Relaxed structures: Be3ZnCd2Se3Te3

Films of Be3ZnCd2Se3Te3 with (10-10) faces were cut to different thicknesses. Each has the bulk's composition, and bare surfaces. Indices refer to the conventional cell of the ordered crystal (P31m). On the hexagonal axes of the simpler crystal in which Zn and Cd aren't told apart, (10-10) is of the type {11-20}. The in-plane lattice was held at the bulk's, and all atoms relaxed.

The (10-10) surface of Be3ZnCd2Se3Te3 (P31m), 6.1 Å film, relaxed in PBEsol (GPAW):
12
Lattice="7.0304 0 0 0 6.7123 0 0 0 17.062" pbc="T T F"
Te 0.106 0.611 6.397
Se 4.494 4.481 6.417
Cd 6.694 3.245 6.844
Be 5.021 6.459 7.03
Te 3.508 0.913 8.531
Zn 3.61 3.638 8.531
Se 1.284 4.444 8.531
Be 1.15 6.688 8.531
Be 5.021 6.459 10.032
Cd 6.694 3.245 10.218
Se 4.494 4.481 10.645
Te 0.106 0.611 10.665

The (10-10) surface of Be3ZnCd2Se3Te3 (P31m), 12.2 Å film, relaxed in PBEsol (GPAW):
24
Lattice="7.0304 0 0 0 6.7123 0 0 0 23.1551" pbc="T T F"
Se 4.502 4.45 6.344
Te 0.076 0.587 6.457
Cd 6.653 3.209 6.94
Be 5.005 6.392 7.081
Zn 3.556 3.525 8.369
Se 1.295 4.419 8.523
Be 1.187 6.649 8.525
Te 3.505 0.859 8.557
Se 4.642 4.426 10.384
Be 4.679 6.65 10.539
Te 0.012 0.67 10.575
Cd 0.039 3.438 10.62
Cd 3.554 3.438 12.536
Te 3.527 0.67 12.58
Be 1.164 6.65 12.616
Se 1.127 4.426 12.771
Te 7.02 0.859 14.598
Se 4.81 4.419 14.632
Be 4.703 6.649 14.63
Zn 0.041 3.525 14.786
Be 1.49 6.392 16.075
Cd 3.138 3.209 16.215
Te 3.591 0.587 16.698
Se 0.986 4.45 16.811

The (10-10) surface of Be3ZnCd2Se3Te3 (P31m), 18.3 Å film, relaxed in PBEsol (GPAW):
36
Lattice="7.0304 0 0 0 6.7123 0 0 0 29.2481" pbc="T T F"
Se 4.486 4.448 6.344
Te 0.067 0.579 6.464
Cd 6.64 3.203 6.917
Be 4.997 6.385 7.091
Zn 3.552 3.515 8.374
Se 1.29 4.413 8.489
Be 1.181 6.642 8.533
Te 3.501 0.85 8.576
Se 4.627 4.411 10.394
Te 0.01 0.658 10.589
Cd 0.023 3.423 10.564
Be 4.678 6.633 10.556
Te 3.527 0.649 12.608
Cd 3.547 3.409 12.557
Be 1.164 6.631 12.636
Se 1.134 4.411 12.7
Te 0.011 0.822 14.624
Zn 0.012 3.451 14.624
Se 4.813 4.401 14.624
Be 4.743 6.622 14.624
Se 1.134 4.411 16.549
Te 3.527 0.649 16.641
Be 1.164 6.631 16.612
Cd 3.547 3.409 16.692
Te 0.01 0.658 18.659
Cd 0.023 3.423 18.684
Be 4.678 6.633 18.692
Se 4.627 4.411 18.854
Te 3.501 0.85 20.672
Be 1.181 6.642 20.715
Se 1.29 4.413 20.76
Zn 3.552 3.515 20.874
Be 4.997 6.385 22.157
Cd 6.64 3.203 22.331
Te 0.067 0.579 22.784
Se 4.486 4.448 22.904
